Relaxed structures: La2BiFeO6

One point defect at a time was put into La2BiFeO6: Bi-on-La antisite (site 2 of 2); Cu interstitial. The perfect cell has 30 atoms. Its lattice was held, and the atoms relaxed.

La2BiFeO6 (R3), spin-polarized, relaxed in HSE06:
{"group": "R3", "cell": {"a": 5.896, "c": 15.049}, "sites": [["Bi", "3a", 0, 0, 0.9893], ["Fe", "3a", 0, 0, 0.2888], ["La", "3a", 0, 0, 0.5048], ["La", "3a", 0, 0, 0.7681], ["O", "9b", 0.0076, 0.6133, 0.5558], ["O", "9b", 0.0235, 0.2775, 0.3758]]}

La2BiFeO6 (R3), spin-polarized, relaxed in PBEsol:
{"group": "R3", "cell": {"a": 5.884, "c": 14.805}, "sites": [["Bi", "3a", 0, 0, 0.0062], ["Fe", "3a", 0, 0, 0.7155], ["La", "3a", 0, 0, 0.2308], ["La", "3a", 0, 0, 0.4945], ["O", "9b", 0.0597, 0.7234, 0.7792], ["O", "9b", 0.0752, 0.3907, 0.2898]]}

La2BiFeO6 (R3), spin-polarized, relaxed in r2SCAN:
{"group": "R3", "cell": {"a": 5.911, "c": 14.965}, "sites": [["Bi", "3a", 0, 0, 0.0078], ["Fe", "3a", 0, 0, 0.7134], ["La", "3a", 0, 0, 0.2317], ["La", "3a", 0, 0, 0.4939], ["O", "9b", 0.0612, 0.7233, 0.7783], ["O", "9b", 0.0772, 0.3903, 0.2908]]}

La2BiFeO6 (R3), spin-polarized, relaxed in r2SCAN+rVV10:
{"group": "R3", "cell": {"a": 5.9, "c": 14.823}, "sites": [["Bi", "3a", 0, 0, 0.9939], ["Fe", "3a", 0, 0, 0.2856], ["La", "3a", 0, 0, 0.5072], ["La", "3a", 0, 0, 0.7683], ["O", "9b", 0.004, 0.609, 0.5545], ["O", "9b", 0.0193, 0.2757, 0.3759]]}

A neutral Bi-on-La antisite (site 2 of 2) in La2BiFeO6 (R3), 30-atom cell, spin-polarized, relaxed in HSE06:
30
Lattice="-5.8961 0 0 -2.9481 -5.1062 0 0 0 15.0491" pbc="T T T"
Bi 0 0 0.259
Fe -5.896 -3.404 0.709
O -4.672 -4.798 1.702
O -7.716 -3.768 1.702
O -5.301 -1.646 1.702
La -2.948 -1.702 2.43
La 0 0 3.627
O -3.692 -3.073 4.319
O -1.389 -1.661 4.319
O -3.764 -0.372 4.319
Bi -5.896 -3.404 5.126
Fe -2.948 -1.702 5.718
O -5.268 -5.092 6.68
O -7.672 -3.104 6.68
O -4.748 -2.016 6.68
Bi 0 0 7.623
La -5.896 -3.404 8.379
O -7.297 -5.017 9.323
O -3.799 -3.811 9.323
O -6.592 -1.385 9.323
Bi -2.948 -1.702 10.151
Fe 0 0 10.739
O -2.295 -3.384 11.659
O -4.731 -1.427 11.659
O -1.818 -0.295 11.659
La -5.896 -3.404 12.532
La -2.948 -1.702 13.512
O -6.514 -4.843 14.437
O -4.341 -3.22 14.437
O -6.834 -2.149 14.437

A neutral Bi-on-La antisite (site 2 of 2) in La2BiFeO6 (R3), 30-atom cell, spin-polarized, relaxed in PBEsol:
30
Lattice="-5.884 0 0 -2.942 -5.0957 0 0 0 14.8048" pbc="T T T"
Bi 0 0 0.194
Fe -5.884 -3.397 0.78
O -4.668 -4.768 1.71
O -7.679 -3.765 1.71
O -5.305 -1.659 1.71
La -2.942 -1.699 2.327
La 0 0 3.565
O -3.719 -3.046 4.202
O -1.387 -1.698 4.202
O -3.72 -0.352 4.202
Bi -5.884 -3.397 4.955
Fe -2.942 -1.699 5.631
O -1.81 -3.11 6.564
O -4.73 -1.973 6.564
O -2.286 -0.013 6.564
Bi 0 0 7.464
La -5.884 -3.397 8.221
O -7.258 -5.016 9.186
O -3.795 -3.778 9.186
O -6.599 -1.398 9.186
Bi -2.942 -1.699 9.933
Fe 0 0 10.641
O -2.291 -3.4 11.517
O -4.741 -1.411 11.517
O -1.794 -0.284 11.517
La -5.884 -3.397 12.333
La -2.942 -1.699 13.274
O -6.532 -4.835 14.217
O -4.315 -3.239 14.217
O -6.805 -2.117 14.217

A neutral Bi-on-La antisite (site 2 of 2) in La2BiFeO6 (R3), 30-atom cell, spin-polarized, relaxed in r2SCAN:
30
Lattice="-5.9114 0 0 -2.9557 -5.1194 0 0 0 14.9652" pbc="T T T"
Bi 0 0 0.24
Fe -5.911 -3.413 0.757
O -4.675 -4.787 1.721
O -7.719 -3.797 1.721
O -5.34 -1.655 1.721
La -2.956 -1.706 2.359
La 0 0 3.633
O -3.732 -3.059 4.266
O -1.396 -1.702 4.266
O -3.739 -0.358 4.266
Bi -5.911 -3.413 5.037
Fe -2.956 -1.706 5.684
O -1.809 -3.119 6.636
O -4.753 -1.994 6.636
O -2.306 -0.007 6.636
Bi 0 0 7.55
La -5.911 -3.413 8.321
O -7.307 -5.043 9.271
O -3.802 -3.806 9.271
O -6.626 -1.39 9.271
Bi -2.956 -1.706 10.049
Fe 0 0 10.71
O -2.3 -3.41 11.61
O -4.759 -1.422 11.61
O -1.808 -0.286 11.61
La -5.911 -3.413 12.466
La -2.956 -1.706 13.421
O -6.53 -4.865 14.388
O -4.345 -3.223 14.388
O -6.86 -2.152 14.388

A neutral Bi-on-La antisite (site 2 of 2) in La2BiFeO6 (R3), 30-atom cell, spin-polarized, relaxed in r2SCAN+rVV10:
30
Lattice="-5.8996 0 0 -2.9498 -5.1092 0 0 0 14.8235" pbc="T T T"
Bi 0 0 0.232
Fe -5.9 -3.406 0.782
O -4.654 -4.765 1.728
O -7.699 -3.805 1.728
O -5.346 -1.648 1.728
La -2.95 -1.703 2.297
La 0 0 3.621
O -3.736 -3.04 4.21
O -1.4 -1.715 4.21
O -3.714 -0.354 4.21
Bi -5.9 -3.406 4.955
Fe -2.95 -1.703 5.623
O -1.814 -3.117 6.572
O -4.743 -1.98 6.572
O -2.293 -0.012 6.572
Bi 0 0 7.452
La -5.9 -3.406 8.24
O -7.291 -5.041 9.178
O -3.788 -3.793 9.178
O -6.62 -1.384 9.178
Bi -2.95 -1.703 9.921
Fe 0 0 10.615
O -2.289 -3.41 11.505
O -4.759 -1.422 11.505
O -1.802 -0.277 11.505
La -5.9 -3.406 12.352
La -2.95 -1.703 13.28
O -6.505 -4.865 14.278
O -4.334 -3.201 14.278
O -6.86 -2.153 14.278

A neutral Cu interstitial in La2BiFeO6 (R3), 30-atom cell, spin-polarized, relaxed in HSE06:
31
Lattice="-5.8961 0 0 -2.9481 -5.1062 0 0 0 15.0491" pbc="T T T"
Fe -5.896 -3.404 0.245
Bi 0 0 0.155
O -4.77 -4.916 1.802
O -7.768 -3.624 1.802
O -5.15 -1.673 1.802
Cu -5.896 -3.404 2.625
La -2.948 -1.702 2.625
La 0 0 3.53
O -3.55 -3.176 4.592
O -1.37 -1.486 4.592
O -3.924 -0.444 4.592
Bi -5.896 -3.404 5.348
Fe -2.948 -1.702 5.829
O -5.305 -5.042 6.814
O -7.61 -3.097 6.814
O -4.773 -2.073 6.814
La 0 0 7.42
La -5.896 -3.404 8.613
O -7.301 -5.011 9.374
O -3.803 -3.817 9.374
O -6.585 -1.385 9.374
Bi -2.948 -1.702 10.098
Fe 0 0 10.665
O -2.286 -3.331 11.62
O -4.69 -1.462 11.62
O -1.869 -0.314 11.62
La -5.896 -3.404 12.316
La -2.948 -1.702 13.432
O -6.801 -4.825 14.192
O -4.213 -3.478 14.192
O -6.674 -1.91 14.192

A neutral Cu interstitial in La2BiFeO6 (R3), 30-atom cell, spin-polarized, relaxed in PBEsol:
31
Lattice="-5.884 0 0 -2.942 -5.0957 0 0 0 14.8048" pbc="T T T"
Bi 0 0 0.178
O -4.694 -4.917 1.806
O -7.795 -3.668 1.806
O -5.163 -1.607 1.806
Cu -5.884 -3.397 2.282
La -2.942 -1.699 2.571
La 0 0 3.581
O -3.679 -3.102 4.448
O -1.358 -1.635 4.448
O -3.789 -0.359 4.448
Bi -5.884 -3.397 5.011
Fe -2.942 -1.699 5.855
O -1.907 -3.133 6.741
O -4.702 -1.878 6.741
O -2.217 -0.084 6.741
La 0 0 7.53
La -5.884 -3.397 8.218
O -7.227 -4.799 9.444
O -3.998 -3.859 9.444
O -6.427 -1.533 9.444
Bi -2.942 -1.699 9.952
Fe 0 0 10.707
O -2.361 -3.287 11.529
O -4.608 -1.407 11.529
O -1.856 -0.401 11.529
La -5.884 -3.397 11.745
La -2.942 -1.699 13.277
O -6.823 -4.756 13.871
O -4.238 -3.531 13.871
O -6.591 -1.904 13.871
Fe -5.884 -3.397 14.763

A neutral Cu interstitial in La2BiFeO6 (R3), 30-atom cell, spin-polarized, relaxed in r2SCAN:
31
Lattice="-5.9114 0 0 -2.9557 -5.1194 0 0 0 14.9652" pbc="T T T"
Fe -5.911 -3.413 0.057
Bi 0 0 0.121
O -4.757 -4.935 1.78
O -7.806 -3.651 1.78
O -5.171 -1.653 1.78
Cu -5.911 -3.413 2.382
La -2.956 -1.706 2.602
La 0 0 3.553
O -3.669 -3.145 4.516
O -1.353 -1.605 4.516
O -3.845 -0.369 4.516
Bi -5.911 -3.413 5.087
Fe -2.956 -1.706 5.903
O -1.895 -3.128 6.813
O -4.717 -1.914 6.813
O -2.255 -0.077 6.813
La 0 0 7.532
La -5.911 -3.413 8.347
O -7.279 -4.835 9.534
O -3.995 -3.886 9.534
O -6.459 -1.517 9.534
Bi -2.956 -1.706 10.093
Fe 0 0 10.755
O -2.375 -3.302 11.648
O -4.627 -1.411 11.648
O -1.864 -0.406 11.648
La -5.911 -3.413 11.945
La -2.956 -1.706 13.437
O -6.858 -4.772 14.04
O -4.261 -3.553 14.04
O -6.616 -1.914 14.04

A neutral Cu interstitial in La2BiFeO6 (R3), 30-atom cell, spin-polarized, relaxed in r2SCAN+rVV10:
31
Lattice="-5.8996 0 0 -2.9498 -5.1092 0 0 0 14.8235" pbc="T T T"
Bi 0 0 0.067
Fe -5.9 -3.406 0.225
O -4.825 -4.899 1.728
O -7.73 -3.59 1.728
O -5.144 -1.729 1.728
Cu -5.9 -3.406 2.565
La -2.95 -1.703 2.623
La 0 0 3.434
O -3.539 -3.208 4.558
O -1.352 -1.461 4.558
O -3.959 -0.44 4.558
Bi -5.9 -3.406 5.212
Fe -2.95 -1.703 5.837
O -5.32 -5.081 6.756
O -7.64 -3.07 6.756
O -4.738 -2.067 6.756
La 0 0 7.271
La -5.9 -3.406 8.475
O -7.302 -5.006 9.268
O -3.813 -3.821 9.268
O -6.584 -1.391 9.268
Bi -2.95 -1.703 9.898
Fe 0 0 10.563
O -2.326 -3.335 11.489
O -4.675 -1.427 11.489
O -1.849 -0.347 11.489
La -5.9 -3.406 12.017
La -2.95 -1.703 13.26
O -6.823 -4.775 13.939
O -4.253 -3.522 13.939
O -6.623 -1.922 13.939
